Relaxed structures: WTiSiGe3

In WTiSiGe3, a fraction x of the Ti atoms was replaced by Hf. Every composition used one cell of 12 atoms with 2 of these sites, and the atoms and the lattice relaxed.

WTiSiGe3 (C2), relaxed in PBEsol (GPAW):
{"group": "C2", "cell": {"a": 4.825, "b": 8.49, "c": 4.963, "beta": 119.02}, "sites": [["Ge", "2a", 0, 0.8437, 0], ["Ge", "2b", 0, 0.5887, 0.5], ["Ge", "2b", 0, 0.9142, 0.5], ["Si", "2a", 0, 0.1554, 0], ["Ti", "2a", 0, 0.5009, 0], ["W", "2b", 0, 0.2471, 0.5]]}

WTiSiGe3 (C2), relaxed in revTPSS (VASP):
{"group": "C2", "cell": {"a": 4.816, "b": 8.417, "c": 4.977, "beta": 118.88}, "sites": [["Ge", "2a", 0, 0.8428, 0], ["Ge", "2b", 0, 0.588, 0.5], ["Ge", "2b", 0, 0.9146, 0.5], ["Si", "2a", 0, 0.1564, 0], ["Ti", "2a", 0, 0.501, 0], ["W", "2b", 0, 0.2472, 0.5]]}

W2HfTiSi2Ge6 (C2), relaxed in PBEsol (GPAW):
{"group": "C2", "cell": {"a": 8.746, "b": 8.554, "c": 4.896, "beta": 90.06}, "sites": [["Ge", "2a", 0, 0.8408, 0], ["Ge", "2b", 0, 0.346, 0.5], ["Ge", "4c", 0.2456, 0.5904, 0.2442], ["Ge", "4c", 0.2457, 0.4124, 0.7568], ["Hf", "2b", 0, 0.0007, 0.5], ["Si", "2a", 0, 0.1582, 0], ["Si", "2b", 0, 0.654, 0.5], ["Ti", "2a", 0, 0.5007, 0], ["W", "4c", 0.2498, 0.747, 0.7438]]}

W2HfTiSi2Ge6 (C2), relaxed in revTPSS (VASP):
{"group": "C2", "cell": {"a": 8.779, "b": 8.479, "c": 4.884, "beta": 90.06}, "sites": [["Ge", "2a", 0, 0.8397, 0], ["Ge", "2b", 0, 0.3454, 0.5], ["Ge", "4c", 0.2459, 0.5896, 0.2445], ["Ge", "4c", 0.2461, 0.4131, 0.7564], ["Hf", "2b", 0, 0.0008, 0.5], ["Si", "2a", 0, 0.1592, 0], ["Si", "2b", 0, 0.6545, 0.5], ["Ti", "2a", 0, 0.5007, 0], ["W", "4c", 0.2498, 0.7471, 0.7435]]}

WHfSiGe3 (C2), relaxed in PBEsol (GPAW):
{"group": "C2", "cell": {"a": 4.958, "b": 8.627, "c": 5.057, "beta": 119.31}, "sites": [["Ge", "2a", 0, 0.8439, 0], ["Ge", "2b", 0, 0.5927, 0.5], ["Ge", "2b", 0, 0.91, 0.5], ["Hf", "2a", 0, 0.5006, 0], ["Si", "2a", 0, 0.1559, 0], ["W", "2b", 0, 0.2469, 0.5]]}
